In3B5N5P3 (P3m1)

In3B5N5P3 was built from Al3B5N5P3 (P3m1; itself made from BN by substitution) by replacing Al by In.

We optimised the atoms and lattice with plane-wave r2SCAN+D3(BJ) in VASP, keeping the symmetry.

Computing times, on virtual CPUs of a shared Intel Xeon server
Method | k-points | One run
r2SCAN+D3(BJ) (VASP) | 14×14×1 | not given
r2SCAN+D3(BJ) (GPAW) | 14×14×1 | 5.3 min on 8 CPUs
r2SCAN+D4 (VASP) | 14×14×1 | not given
One run is the wall time to compute the 16-atom cell from scratch, at fixed geometry with those k-points, plus any analysis of its bands, orbitals and charges, which differs between methods.

A machine-learned potential finds that this structure, once disturbed, distorts and gains at least 524 meV per atom. The formation energy's elemental references include orthorhombic P. The density of states is a broadened average over interpolated bands, and can be 20% or more from the value at the Fermi level itself.

Formation energy (eV/atom): r2SCAN+D3(BJ) gives 0.273
Volume per atom (Å³): r2SCAN+D3(BJ) gives 12.12
Density of states within 0.4 eV of E_F (states/eV per atom): r2SCAN+D3(BJ) gives 0.30

It has no band gap in r2SCAN+D3(BJ), and the states at the Fermi level are mainly N p. The hybrid HSE06+D3(BJ) in the program VASP has no result, as it failed a test of convergence.

In r2SCAN+D3(BJ) it is unstable against its elements.

The crystal is trigonal (P3m1). Its primitive cell in POSCAR format:
In3B5N5P3
1.0
2.8727 0 0
-1.4363 2.4878 0
0 0 27.1409
B N In P
5 5 3 3
Direct
0 0 0.9677
0 0 0.3088
0.3333 0.6667 0.4227
0 0 0.7122
0.3333 0.6667 0.8117
0.3333 0.6667 0.969
0.3333 0.6667 0.3082
0.6667 0.3333 0.4098
0.3333 0.6667 0.4783
0.6667 0.3333 0.5817
0.3333 0.6667 0.0942
0 0 0.5264
0.3333 0.6667 0.6349
0.6667 0.3333 0.1862
0.3333 0.6667 0.7414
0.6667 0.3333 0.8469